Relaxed structures: MnFePdNi

One point defect at a time was put into MnFePdNi: Pd vacancy; Ni-on-Pd antisite. The perfect cell has 32 atoms. Its lattice was held, and the atoms relaxed.

MnFePdNi (Cm), spin-polarized, relaxed in PBEsol:
{"group": "Cm", "cell": {"a": 4.472, "b": 2.565, "c": 8.326, "beta": 99.77}, "sites": [["Fe", "2a", 0.4935, 0.5, 0.9983], ["Mn", "2a", 0.2599, 0, 0.7659], ["Ni", "2a", 0.2455, 0.5, 0.2352], ["Pd", "2a", 0.0012, 0.5, 0.5005]]}

MnFePdNi (Cm), spin-polarized, relaxed in r2SCAN (doubtful):
{"group": "Cm", "cell": {"a": 4.608, "b": 2.758, "c": 8.496, "beta": 103.18}, "sites": [["Fe", "2a", 0.4941, 0.5, 0.9879], ["Mn", "2a", 0.2319, 0.5, 0.2438], ["Ni", "2a", 0.2761, 0, 0.7644], ["Pd", "2a", 0.4978, 0, 0.5039]]}

A neutral Pd vacancy in MnFePdNi (Cm), 32-atom cell, spin-polarized, relaxed in PBEsol:
31
Lattice="-5.1299 -4.4722 -0.0216 5.1299 -4.4722 -0.0216 0 3.0203 8.2201" pbc="T T T"
Fe 0.005 -8.916 -0.026
Fe -1.3 -6.683 -0.026
Fe 1.282 -6.665 -0.029
Fe -2.57 -4.444 -0.005
Fe 0.005 -4.45 0.002
Fe 2.56 -4.45 0.002
Fe -1.264 -2.211 -0.005
Fe 1.282 -2.196 0.006
Mn -0.003 -5.98 1.907
Mn 2.568 -5.98 1.907
Mn -2.579 -5.946 1.914
Mn -3.847 -3.762 1.902
Mn -1.291 -3.752 1.916
Mn 3.856 -3.752 1.916
Mn 1.282 -3.726 1.913
Mn 0.014 -1.474 1.935
Pd -1.334 -5.2 4.075
Pd 1.282 -5.201 4.077
Pd -2.59 -3.028 4.087
Pd 0.024 -2.902 4.076
Pd 2.541 -2.902 4.076
Pd -1.231 -0.728 4.096
Pd 0.025 1.444 4.108
Ni -0.006 -4.445 6.247
Ni -1.277 -2.209 6.249
Ni 1.282 -2.201 6.241
Ni 3.841 -2.209 6.249
Ni -3.847 -2.222 6.252
Ni -2.559 0.027 6.268
Ni 0.017 0.014 6.264
Ni 2.548 0.014 6.264

A neutral Pd vacancy in MnFePdNi (Cm), 32-atom cell, spin-polarized, relaxed in r2SCAN (doubtful):
31
Lattice="-5.5168 -4.6067 0.1105 5.5168 -4.6067 0.1105 0 2.8683 8.2059" pbc="T T T"
Mn -4.138 -3.985 2.133
Mn -1.369 -3.962 2.126
Mn 1.379 -3.957 2.119
Mn 4.128 -3.962 2.126
Mn -2.758 -1.673 2.058
Mn 0.005 -1.629 2.1
Mn 2.754 -1.629 2.1
Mn 0 -6.28 2.169
Pd 0.026 1.352 4.138
Pd -2.784 -3.254 4.248
Pd 0.027 -3.121 4.247
Pd 2.732 -3.121 4.247
Pd -1.383 -0.885 4.192
Pd -1.375 -5.492 4.303
Pd 1.379 -5.495 4.304
Ni 0.017 -0.078 6.303
Ni -2.776 -4.685 6.414
Ni 0.009 -4.651 6.43
Ni 2.749 -4.651 6.43
Ni -4.138 -2.379 6.378
Ni -1.377 -2.355 6.374
Ni 1.379 -2.354 6.367
Ni 4.135 -2.355 6.374
Fe -1.348 0.551 8.141
Fe 0.002 -1.752 8.22
Fe 2.757 -1.752 8.22
Fe -2.763 -1.735 8.224
Fe 1.379 0.557 8.165
Fe 0.005 -6.342 8.335
Fe -1.411 -4.055 8.252
Fe 1.379 -4.046 8.265

A neutral Ni-on-Pd antisite in MnFePdNi (Cm), 32-atom cell, spin-polarized, relaxed in PBEsol:
32
Lattice="-5.1299 -4.4722 -0.0216 5.1299 -4.4722 -0.0216 0 3.0203 8.2201" pbc="T T T"
Fe 0.002 -8.918 -0.019
Fe -1.301 -6.68 -0.023
Fe 1.282 -6.68 -0.021
Fe -2.567 -4.445 0.002
Fe 0.005 -4.448 -0.009
Fe 2.56 -4.448 -0.009
Fe -1.264 -2.208 -0.002
Fe 1.282 -2.203 0.002
Mn -2.589 -5.957 1.916
Mn -0.01 -5.976 1.898
Mn 2.575 -5.976 1.898
Mn -3.847 -3.773 1.929
Mn -1.28 -3.741 1.907
Mn 1.282 -3.737 1.902
Mn 3.845 -3.741 1.907
Mn 0.024 -1.485 1.938
Pd -1.312 -5.201 4.076
Pd 1.282 -5.202 4.075
Pd -2.578 -2.995 4.085
Pd 0.013 -2.937 4.083
Pd 2.552 -2.937 4.083
Pd -1.253 -0.729 4.098
Ni 1.282 -0.729 4.067
Pd 0.013 1.478 4.107
Ni 1.282 -2.186 6.236
Ni -0.006 -4.442 6.254
Ni -3.847 -2.204 6.264
Ni -1.289 -2.209 6.262
Ni 3.853 -2.209 6.262
Ni -2.558 0.031 6.276
Ni 0.024 0.011 6.253
Ni 2.541 0.011 6.253

A neutral Ni-on-Pd antisite in MnFePdNi (Cm), 32-atom cell, spin-polarized, relaxed in r2SCAN (doubtful):
32
Lattice="-5.5168 -4.6067 0.1105 5.5168 -4.6067 0.1105 0 2.8683 8.2059" pbc="T T T"
Mn -4.138 -3.982 2.141
Mn -1.368 -3.961 2.116
Mn 1.379 -3.967 2.105
Mn 4.126 -3.961 2.116
Mn -2.752 -1.672 2.059
Mn 0.021 -1.634 2.101
Mn 2.737 -1.634 2.101
Mn -0.006 -6.278 2.169
Pd 0.02 1.374 4.137
Pd -2.778 -3.232 4.248
Pd 0.019 -3.154 4.248
Pd 2.74 -3.154 4.248
Pd -1.37 -0.886 4.195
Ni 1.379 -0.893 4.168
Pd -1.389 -5.493 4.306
Pd 1.379 -5.496 4.304
Ni 1.379 -2.317 6.341
Ni 0.048 -0.088 6.297
Ni 2.71 -0.088 6.297
Ni -0.012 -4.644 6.44
Ni 2.771 -4.644 6.44
Ni -4.138 -2.359 6.387
Ni -1.403 -2.364 6.377
Ni 4.162 -2.364 6.377
Fe -0.001 -1.756 8.196
Fe 2.76 -1.756 8.196
Fe -2.76 -1.731 8.221
Fe -1.337 0.558 8.161
Fe 1.379 0.565 8.184
Fe 0.001 -6.337 8.332
Fe -1.422 -4.049 8.271
Fe 1.379 -4.044 8.265
